Computed properties of IrHf2VO8 (Cmm2)

This crystal was modelled from TiHf2NbO8 (Cmm2; itself made from TiO2 by substitution) by replacing Ti by Ir, then replacing Nb by V.

How was it computed?
Structure relaxed by r2SCAN in the program VASP. Also run on that structure: TPSS (VASP). Relaxed separately: LDA (VASP) and the machine-learned potential MACE-MPA-0.

Computing times, on virtual CPUs of a shared server
Method | k-points | One run
r2SCAN (VASP) | 7×7×6 | 7.3 min on 2 CPUs
LDA (VASP) | 7×7×6 | 5 min on 2 CPUs
TPSS (VASP) | 7×7×6 | 3.2 min on 4 CPUs
MACE-MPA-0 | n/a | under 1 s on 1 CPU
One run is the wall time to compute the 12-atom cell from scratch, at fixed geometry with those k-points, plus any analysis of its bands, orbitals and charges, which differs between methods.

Spin-orbit coupling is left out of the properties listed below, though the crystal holds Ir. The density of states is a broadened average over interpolated bands, and can be 20% or more from the value at the Fermi level itself.

Where are the atoms?
data_IrHf2VO8
_symmetry_space_group_name_H-M 'Cmm2'
_symmetry_Int_Tables_number 35
_cell_length_a 6.639
_cell_length_b 6.687
_cell_length_c 6.13
_cell_angle_alpha 90
_cell_angle_beta 90
_cell_angle_gamma 90
loop_
_atom_site_label
_atom_site_fract_x
_atom_site_fract_y
_atom_site_fract_z
O1 0.3092 0 0.2685
O2 0 0.1959 0.9912
O3 0.3035 0 0.7254
O4 0 0.2163 0.4957
Ir1 0 0 0.7361
V1 0 0.5 0.5241
Hf1 0 0.5 0.0175
Hf2 0 0 0.2608

What does the calculation predict?
Property | Method and value
Band gap (eV) | r2SCAN gives 0.22, LDA gives 0.00, TPSS gives 0.12
Formation energy (eV/atom) | r2SCAN gives −2.783, LDA gives −2.902
Volume per atom (Å³) | r2SCAN gives 11.34, LDA gives 11.01, MACE-MPA-0 gives 11.78
Bulk modulus (GPa) | MACE-MPA-0 gives 214
Density of states within 0.4 eV of E_F (states/eV per atom) | LDA gives 0.20

What is known of its stability?
At 0 K, MACE-MPA-0 finds no imaginary vibration in a supercell of 48 atoms.